Relaxed structures: Mg2P2O7

In Mg2P2O7, every Mg atom was replaced by Zn, Ba or Pb. Each began in the structure of Mg2P2O7, and the atoms and the lattice relaxed within its symmetry.

Mg2P2O7 (C2/m), relaxed in r2SCAN (VASP):
{"group": "C2/m", "cell": {"a": 6.437, "b": 8.264, "c": 4.499, "beta": 103.62}, "sites": [["Mg", "4g", 0, 0.3123, 0], ["O", "2c", 0, 0, 0.5], ["O", "4i", 0.1187, 0.5, 0.287], ["O", "8j", 0.2264, 0.1525, 0.2202], ["P", "4i", 0.2199, 0, 0.4066]]}

Zn2P2O7 (C2/m), unstable to distortion according to a learned potential, relaxed in r2SCAN (VASP):
{"group": "C2/m", "cell": {"a": 6.547, "b": 8.267, "c": 4.508, "beta": 104.62}, "sites": [["O", "2c", 0, 0, 0.5], ["O", "4i", 0.1186, 0.5, 0.2868], ["O", "8j", 0.2228, 0.1526, 0.2226], ["P", "4i", 0.2159, 0, 0.4076], ["Zn", "4g", 0, 0.3091, 0]]}

Zn2P2O7 (C2/m), unstable to distortion according to a learned potential, relaxed in PBEsol (VASP):
{"group": "C2/m", "cell": {"a": 6.548, "b": 8.279, "c": 4.517, "beta": 104.59}, "sites": [["O", "2c", 0, 0, 0.5], ["O", "4i", 0.1164, 0.5, 0.2856], ["O", "8j", 0.2238, 0.1539, 0.2214], ["P", "4i", 0.217, 0, 0.4068], ["Zn", "4g", 0, 0.3092, 0]]}

Ba2P2O7 (C2/m), unstable to distortion according to a learned potential, relaxed in PBEsol (VASP):
{"group": "C2/m", "cell": {"a": 7.445, "b": 10.057, "c": 4.894, "beta": 98.56}, "sites": [["Ba", "4g", 0, 0.3036, 0], ["O", "2c", 0, 0, 0.5], ["O", "4i", 0.1689, 0.5, 0.2952], ["O", "8j", 0.2237, 0.1272, 0.2625], ["P", "4i", 0.205, 0, 0.4284]]}

Pb2P2O7 (C2/m), unstable to distortion according to a learned potential, relaxed in PBEsol (VASP):
{"group": "C2/m", "cell": {"a": 7.082, "b": 9.972, "c": 4.745, "beta": 99.85}, "sites": [["O", "2c", 0, 0, 0.5], ["O", "4i", 0.1515, 0.5, 0.276], ["O", "8j", 0.2356, 0.1294, 0.2672], ["P", "4i", 0.2141, 0, 0.4315], ["Pb", "4g", 0, 0.3101, 0]]}
